Relaxed structures: Bi2Ge3O9

In Bi2Ge3O9, one Bi atom in 4 was replaced by Be, Sr or Er. All runs used one cell of 28 atoms, in which the atoms and the lattice relaxed.

Be substituting for Bi in Bi2Ge3O9 (P63/m), 1 in 4, spin-polarized, relaxed in r2SCAN (VASP):
{"group": "P3", "cell": {"a": 6.943, "c": 9.997}, "sites": [["Be", "1b", "1/3", "2/3", 0.9147], ["Bi", "1b", "1/3", "2/3", 0.4688], ["Bi", "1c", "2/3", "1/3", 0.5312], ["Bi", "1c", "2/3", "1/3", 0.9865], ["Ge", "3d", 0.077, 0.7823, 0.7516], ["Ge", "3d", 0.2911, 0.0724, 0.2567], ["O", "3d", 0.0653, 0.7975, 0.2702], ["O", "3d", 0.076, 0.652, 0.601], ["O", "3d", 0.1042, 0.6507, 0.8909], ["O", "3d", 0.2697, 0.0697, 0.7527], ["O", "3d", 0.4222, 0.0843, 0.1084], ["O", "3d", 0.4359, 0.0739, 0.4014]]}

Be substituting for Bi in Bi2Ge3O9 (P63/m), 1 in 4, spin-polarized, relaxed in PBEsol (VASP):
{"group": "P3", "cell": {"a": 6.897, "c": 10.061}, "sites": [["Be", "1b", "1/3", "2/3", 0.9153], ["Bi", "1b", "1/3", "2/3", 0.4681], ["Bi", "1c", "2/3", "1/3", 0.5318], ["Bi", "1c", "2/3", "1/3", 0.9872], ["Ge", "3d", 0.0755, 0.7798, 0.7513], ["Ge", "3d", 0.2922, 0.0713, 0.2565], ["O", "3d", 0.0647, 0.7935, 0.2708], ["O", "3d", 0.0709, 0.6462, 0.6012], ["O", "3d", 0.1, 0.6462, 0.8908], ["O", "3d", 0.2731, 0.069, 0.7521], ["O", "3d", 0.4214, 0.0793, 0.1083], ["O", "3d", 0.4359, 0.0695, 0.4013]]}

Sr substituting for Bi in Bi2Ge3O9 (P63/m), 1 in 4, spin-polarized, relaxed in r2SCAN (VASP):
{"group": "P3", "cell": {"a": 6.921, "c": 10.163}, "sites": [["Bi", "1b", "1/3", "2/3", 0.4817], ["Bi", "1c", "2/3", "1/3", 0.526], ["Bi", "1c", "2/3", "1/3", 0.9738], ["Ge", "3d", 0.0478, 0.762, 0.7498], ["Ge", "3d", 0.2969, 0.0808, 0.2493], ["O", "3d", 0.0315, 0.6201, 0.8947], ["O", "3d", 0.0639, 0.6364, 0.6041], ["O", "3d", 0.0717, 0.799, 0.2439], ["O", "3d", 0.2607, 0.0423, 0.7434], ["O", "3d", 0.4246, 0.0785, 0.3957], ["O", "3d", 0.4376, 0.0785, 0.1084], ["Sr", "1b", "1/3", "2/3", 0.0506]]}

Sr substituting for Bi in Bi2Ge3O9 (P63/m), 1 in 4, spin-polarized, relaxed in PBEsol (VASP):
{"group": "P3", "cell": {"a": 6.885, "c": 10.217}, "sites": [["Bi", "1b", "1/3", "2/3", 0.4807], ["Bi", "1c", "2/3", "1/3", 0.5262], ["Bi", "1c", "2/3", "1/3", 0.9745], ["Ge", "3d", 0.0464, 0.7601, 0.7497], ["Ge", "3d", 0.2977, 0.0789, 0.2499], ["O", "3d", 0.0305, 0.618, 0.8943], ["O", "3d", 0.0593, 0.6328, 0.6036], ["O", "3d", 0.0703, 0.7951, 0.2454], ["O", "3d", 0.2635, 0.0415, 0.7431], ["O", "3d", 0.4261, 0.0728, 0.3956], ["O", "3d", 0.4371, 0.0741, 0.1088], ["Sr", "1b", "1/3", "2/3", 0.0475]]}
